Relaxed structures: TaC

Superlattices of TaC and HfC were built with (001) interfaces. Each has n planes of Ta and then n of Hf, and n was varied. Each stands free: its atoms and lattice relaxed, so the two kinds of layer share one in-plane lattice. The two pure crystals are given unstrained, in the same structure.

HfTaC2 (P4/mmm), 1 + 1 superlattice, relaxed in PBEsol (our DFT code):
{"group": "P4/mmm", "cell": {"a": 3.198, "c": 4.5}, "sites": [["C", "1b", 0, 0, 0.5], ["C", "1c", 0.5, 0.5, 0], ["Hf", "1a", 0, 0, 0], ["Ta", "1d", 0.5, 0.5, 0.5]]}

HfTaC2 (P4/mmm), 1 + 1 superlattice, relaxed in PBE (VASP):
{"group": "P4/mmm", "cell": {"a": 3.225, "c": 4.539}, "sites": [["C", "1b", 0, 0, 0.5], ["C", "1c", 0.5, 0.5, 0], ["Hf", "1a", 0, 0, 0], ["Ta", "1d", 0.5, 0.5, 0.5]]}

HfTaC2 (P4/mmm), 1 + 1 superlattice, relaxed in r2SCAN (our DFT code):
{"group": "P4/mmm", "cell": {"a": 3.217, "c": 4.528}, "sites": [["C", "1b", 0, 0, 0.5], ["C", "1c", 0.5, 0.5, 0], ["Hf", "1a", 0, 0, 0], ["Ta", "1d", 0.5, 0.5, 0.5]]}

HfTaC2 (P4/nmm), 2 + 2 superlattice, relaxed in PBEsol (our DFT code):
{"group": "P4/nmm", "origin": 2, "cell": {"a": 3.196, "c": 9.026}, "sites": [["C", "2c", 0.25, 0.25, 0.3793], ["C", "2c", 0.25, 0.25, 0.8688], ["Hf", "2c", 0.25, 0.25, 0.1259], ["Ta", "2c", 0.25, 0.25, 0.6258]]}

HfTaC2 (P4/nmm), 2 + 2 superlattice, relaxed in PBE (VASP):
{"group": "P4/nmm", "origin": 2, "cell": {"a": 3.225, "c": 9.101}, "sites": [["C", "2c", 0.25, 0.25, 0.3793], ["C", "2c", 0.25, 0.25, 0.8689], ["Hf", "2c", 0.25, 0.25, 0.126], ["Ta", "2c", 0.25, 0.25, 0.6257]]}
